Computed properties of V6PdPt (P-4m2)

This crystal was built from V3Pt (Pm-3n) by making a 2 + 2 superlattice of Pt and Pd (001) planes.

r2SCAN: meta-GGA DFT (our DFT code), gave the structure
HSE06: hybrid DFT (our DFT code), relaxed for itself
PBEsol: plane-wave DFT (our DFT code), relaxed for itself
PET-OMAD-S: machine-learned potential, relaxed for itself

Computing times, on virtual CPUs of a shared AMD EPYC server
Method | k-points | One run
r2SCAN (our DFT code) | 6×6×3 | 1.7 min on 1 CPU
r2SCAN (VASP) | 6×6×3 | not given
PBEsol (our DFT code) | 6×6×3 | 58 s on 1 CPU
revTPSS (VASP) | 6×6×3 | not given
HSE06 (our DFT code) | 6×6×3 | 1.7 min on 6 CPUs
HSE12 (our DFT code) | 6×6×3 | 3.4 min on 6 CPUs
PET-OMAD-S | n/a | under 1 s on 1 CPU
One run is the wall time to compute the 16-atom cell from scratch, at fixed geometry with those k-points, plus any analysis of its bands, orbitals and charges, which differs between methods.

HSE06 tends to make a metal's bands too wide and its moments too large, so a GGA is often nearer to measurement. The density of states is a broadened average over interpolated bands, and can be 20% or more from the value at the Fermi level itself.

{"space_group": "P-4m2 (No. 115)", "abc_angstrom": [4.783, 4.783, 9.564], "angles": [90, 90, 90], "sites": [["V", "4j", 0.2503, 0, 0.126], ["V", "4j", 0, 0.2497, 0.376], ["V", "2f", 0.5, 0.5, 0.2503], ["V", "1b", 0.5, 0.5, 0], ["V", "1c", 0.5, 0.5, 0.5], ["Pd", "2g", 0, 0.5, 0.1242], ["Pt", "2g", 0.5, 0, 0.3743]]}

Property | r2SCAN | HSE06 | PBEsol | PET-OMAD-S
Formation energy (eV/atom) | −0.313 | −0.348 | −0.305 | −0.313
Volume per atom (Å³) | 13.67 | 13.49 | 13.41 | 13.40
Bulk modulus (GPa) | n/a | n/a | 228 | 214
Density of states within 0.4 eV of E_F (states/eV per atom) | 1.18 | 0.82 | 1.26 | n/a
Shear modulus (GPa) | n/a | n/a | 96 | 95
Debye temperature from elasticity (K) | n/a | n/a | 448 | 444

It has no band gap in r2SCAN, and the states at the Fermi level are mainly V d. It has none in HSE06 or HSE12 either. GAM in the program VASP disagrees on the formation energy, giving −0.141 eV/atom.

At 0 K, PBEsol finds no imaginary vibration at the zone centre.